Relaxed structures: ScNi5

A uniaxial stress strained ScNi5 along [0001]. Positive strain is tensile. The atoms and the rest of the lattice relaxed, so that the only stress is the imposed one.

ScNi5 (P6/mmm), spin-polarized, relaxed in RPBE (VASP):
{"group": "P6/mmm", "cell": {"a": 4.796, "c": 4.003}, "sites": [["Ni", "2c", "1/3", "2/3", 0], ["Ni", "3g", 0, 0.5, 0.5], ["Sc", "1a", 0, 0, 0]]}

ScNi5 (P6/mmm), -0.8% uniaxial strain along [0001], spin-polarized, relaxed in PBE (GPAW):
{"group": "P6/mmm", "cell": {"a": 4.755, "c": 3.933}, "sites": [["Ni", "2c", "1/3", "2/3", 0], ["Ni", "3g", 0, 0.5, 0.5], ["Sc", "1a", 0, 0, 0]]}

ScNi5 (P6/mmm), -0.8% uniaxial strain along [0001], spin-polarized, relaxed in RPBE (VASP):
{"group": "P6/mmm", "cell": {"a": 4.805, "c": 3.97}, "sites": [["Ni", "2c", "1/3", "2/3", 0], ["Ni", "3g", 0, 0.5, 0.5], ["Sc", "1a", 0, 0, 0]]}

ScNi5 (P6/mmm), -1.6% uniaxial strain along [0001], spin-polarized, relaxed in PBE (GPAW):
{"group": "P6/mmm", "cell": {"a": 4.766, "c": 3.901}, "sites": [["Ni", "2c", "1/3", "2/3", 0], ["Ni", "3g", 0, 0.5, 0.5], ["Sc", "1a", 0, 0, 0]]}

ScNi5 (P6/mmm), -1.6% uniaxial strain along [0001], spin-polarized, relaxed in RPBE (VASP):
{"group": "P6/mmm", "cell": {"a": 4.815, "c": 3.938}, "sites": [["Ni", "2c", "1/3", "2/3", 0], ["Ni", "3g", 0, 0.5, 0.5], ["Sc", "1a", 0, 0, 0]]}

ScNi5 (P6/mmm), -2.4% uniaxial strain along [0001], spin-polarized, relaxed in PBE (GPAW):
{"group": "P6/mmm", "cell": {"a": 4.776, "c": 3.869}, "sites": [["Ni", "2c", "1/3", "2/3", 0], ["Ni", "3g", 0, 0.5, 0.5], ["Sc", "1a", 0, 0, 0]]}

ScNi5 (P6/mmm), -2.4% uniaxial strain along [0001], spin-polarized, relaxed in RPBE (VASP):
{"group": "P6/mmm", "cell": {"a": 4.826, "c": 3.906}, "sites": [["Ni", "2c", "1/3", "2/3", 0], ["Ni", "3g", 0, 0.5, 0.5], ["Sc", "1a", 0, 0, 0]]}

ScNi5 (P6/mmm), -2.4% uniaxial strain along [0001], other dimensions held, spin-polarized, relaxed in PBE (GPAW):
{"group": "P6/mmm", "cell": {"a": 4.746, "c": 3.869}, "sites": [["Ni", "2c", "1/3", "2/3", 0], ["Ni", "3g", 0, 0.5, 0.5], ["Sc", "1a", 0, 0, 0]]}

ScNi5 (P6/mmm), -2.4% uniaxial strain along [0001], other dimensions held, spin-polarized, relaxed in RPBE (VASP):
{"group": "P6/mmm", "cell": {"a": 4.796, "c": 3.906}, "sites": [["Ni", "2c", "1/3", "2/3", 0], ["Ni", "3g", 0, 0.5, 0.5], ["Sc", "1a", 0, 0, 0]]}
